Relaxed structures: Ga3AlAs4

One point defect at a time was put into Ga3AlAs4: Al vacancy; Ga interstitial. The perfect cell has 32 atoms. Its lattice was held, and the atoms relaxed.

Ga3AlAs4 (R3m), relaxed in PBEsol (GPAW):
{"group": "R3m", "cell": {"a": 4.024, "c": 39.399}, "sites": [["Al", "3a", 0, 0, 0.5001], ["As", "3a", 0, 0, 0.1873], ["As", "3a", 0, 0, 0.4376], ["As", "3a", 0, 0, 0.6875], ["As", "3a", 0, 0, 0.9375], ["Ga", "3a", 0, 0, 0], ["Ga", "3a", 0, 0, 0.25], ["Ga", "3a", 0, 0, 0.75]]}

A neutral Al vacancy in Ga3AlAs4 (R3m), 32-atom cell, relaxed in PBEsol (GPAW):
{"group": "R3m", "cell": {"a": 8.047, "c": 39.399}, "sites": [["Al", "9b", 0.1692, 0.3384, 0.8324], ["As", "3a", 0, 0, 0.0634], ["As", "3a", 0, 0, 0.3122], ["As", "3a", 0, 0, 0.5553], ["As", "3a", 0, 0, 0.8134], ["As", "9b", 0.0008, 0.5004, 0.063], ["As", "9b", 0.0012, 0.5006, 0.562], ["As", "9b", 0.002, 0.501, 0.3118], ["As", "9b", 0.178, 0.3559, 0.1484], ["Ga", "3a", 0, 0, 0.2493], ["Ga", "3a", 0, 0, 0.7508], ["Ga", "3a", 0, 0, 0.9999], ["Ga", "9b", 0.0003, 0.5001, 0.0002], ["Ga", "9b", 0.0093, 0.5046, 0.2483], ["Ga", "9b", 0.1677, 0.3354, 0.0859]]}

A neutral Ga interstitial in Ga3AlAs4 (R3m), 32-atom cell, relaxed in PBEsol (GPAW):
{"group": "R3m", "cell": {"a": 8.047, "c": 39.399}, "sites": [["Al", "3a", 0, 0, 0.999], ["Al", "9b", 0.0101, 0.5051, 0.9986], ["As", "3a", 0, 0, 0.0614], ["As", "3a", 0, 0, 0.3101], ["As", "3a", 0, 0, 0.5619], ["As", "3a", 0, 0, 0.8175], ["As", "9b", 0.0033, 0.5017, 0.0629], ["As", "9b", 0.1668, 0.3336, 0.1458], ["As", "9b", 0.1669, 0.3337, 0.8957], ["As", "9b", 0.1678, 0.3355, 0.6447], ["Ga", "3a", 0, 0, 0.2478], ["Ga", "3a", 0, 0, 0.4997], ["Ga", "3a", 0, 0, 0.6913], ["Ga", "3a", 0, 0, 0.7567], ["Ga", "9b", 0.0002, 0.5001, 0.2488], ["Ga", "9b", 0.0044, 0.5022, 0.7503], ["Ga", "9b", 0.17, 0.3399, 0.8338]]}
